Relaxed structures: Si2CGe

A uniaxial stress strained Si2CGe along [100]. Positive strain is tensile. Indices refer to the conventional cell of the ordered crystal (Cm). The atoms and the rest of the lattice relaxed, so that the only stress is the imposed one.

Si2CGe (Cm), unstable to distortion according to a learned potential, relaxed in PBE:
{"group": "Cm", "cell": {"a": 10.951, "b": 3.11, "c": 11.265, "beta": 111.48}, "sites": [["C", "2a", 0.1689, 0, 0.4588], ["C", "2a", 0.3496, 0.5, 0.3376], ["C", "2a", 0.4916, 0, 0.5812], ["Ge", "2a", 0.0154, 0.5, 0.1677], ["Ge", "2a", 0.2037, 0, 0.9852], ["Ge", "2a", 0.3266, 0.5, 0.7701], ["Si", "2a", 0.0049, 0, 0.4895], ["Si", "2a", 0.1027, 0.5, 0.7618], ["Si", "2a", 0.1916, 0.5, 0.3702], ["Si", "2a", 0.3283, 0, 0.6043], ["Si", "2a", 0.3305, 0, 0.2322], ["Si", "2a", 0.4864, 0.5, 0.9913]]}

Si2CGe (Cm), +1% uniaxial strain along [100], relaxed in PBE:
{"group": "Cm", "cell": {"a": 11.061, "b": 3.109, "c": 11.233, "beta": 111.72}, "sites": [["C", "2a", 0.1689, 0, 0.459], ["C", "2a", 0.3489, 0.5, 0.3376], ["C", "2a", 0.4911, 0, 0.5811], ["Ge", "2a", 0.0139, 0.5, 0.1674], ["Ge", "2a", 0.204, 0, 0.9852], ["Ge", "2a", 0.3256, 0.5, 0.7707], ["Si", "2a", 0.0047, 0, 0.4893], ["Si", "2a", 0.1031, 0.5, 0.7618], ["Si", "2a", 0.1917, 0.5, 0.3699], ["Si", "2a", 0.329, 0, 0.6047], ["Si", "2a", 0.3303, 0, 0.2319], ["Si", "2a", 0.4889, 0.5, 0.9911]]}

Si2CGe (Cm), +2% uniaxial strain along [100], relaxed in PBE:
{"group": "Cm", "cell": {"a": 11.17, "b": 3.11, "c": 11.207, "beta": 111.94}, "sites": [["C", "2a", 0.1689, 0, 0.4593], ["C", "2a", 0.3483, 0.5, 0.3377], ["C", "2a", 0.4908, 0, 0.581], ["Ge", "2a", 0.0127, 0.5, 0.1672], ["Ge", "2a", 0.2037, 0, 0.985], ["Ge", "2a", 0.3247, 0.5, 0.7713], ["Si", "2a", 0.0046, 0, 0.4892], ["Si", "2a", 0.1037, 0.5, 0.7618], ["Si", "2a", 0.1918, 0.5, 0.3697], ["Si", "2a", 0.3296, 0, 0.605], ["Si", "2a", 0.3303, 0, 0.2318], ["Si", "2a", 0.4908, 0.5, 0.9909]]}

Si2CGe (Cm), +3% uniaxial strain along [100], relaxed in PBE:
{"group": "Cm", "cell": {"a": 11.28, "b": 3.109, "c": 11.18, "beta": 112.14}, "sites": [["C", "2a", 0.169, 0, 0.4593], ["C", "2a", 0.3479, 0.5, 0.3379], ["C", "2a", 0.4906, 0, 0.581], ["Ge", "2a", 0.0116, 0.5, 0.167], ["Ge", "2a", 0.2036, 0, 0.9851], ["Ge", "2a", 0.324, 0.5, 0.7717], ["Si", "2a", 0.0045, 0, 0.4891], ["Si", "2a", 0.1041, 0.5, 0.7619], ["Si", "2a", 0.1919, 0.5, 0.3695], ["Si", "2a", 0.3301, 0, 0.6052], ["Si", "2a", 0.3304, 0, 0.2317], ["Si", "2a", 0.4925, 0.5, 0.9906]]}

Si2CGe (Cm), +3% uniaxial strain along [100], other dimensions held, relaxed in PBE:
{"group": "Cm", "cell": {"a": 11.28, "b": 3.109, "c": 11.311, "beta": 112.07}, "sites": [["C", "2a", 0.169, 0, 0.4594], ["C", "2a", 0.3478, 0.5, 0.338], ["C", "2a", 0.4905, 0, 0.5805], ["Ge", "2a", 0.012, 0.5, 0.1678], ["Ge", "2a", 0.2035, 0, 0.9852], ["Ge", "2a", 0.3252, 0.5, 0.7711], ["Si", "2a", 0.004, 0, 0.4888], ["Si", "2a", 0.1042, 0.5, 0.7602], ["Si", "2a", 0.1919, 0.5, 0.37], ["Si", "2a", 0.3298, 0, 0.6047], ["Si", "2a", 0.3302, 0, 0.2323], ["Si", "2a", 0.4918, 0.5, 0.992]]}
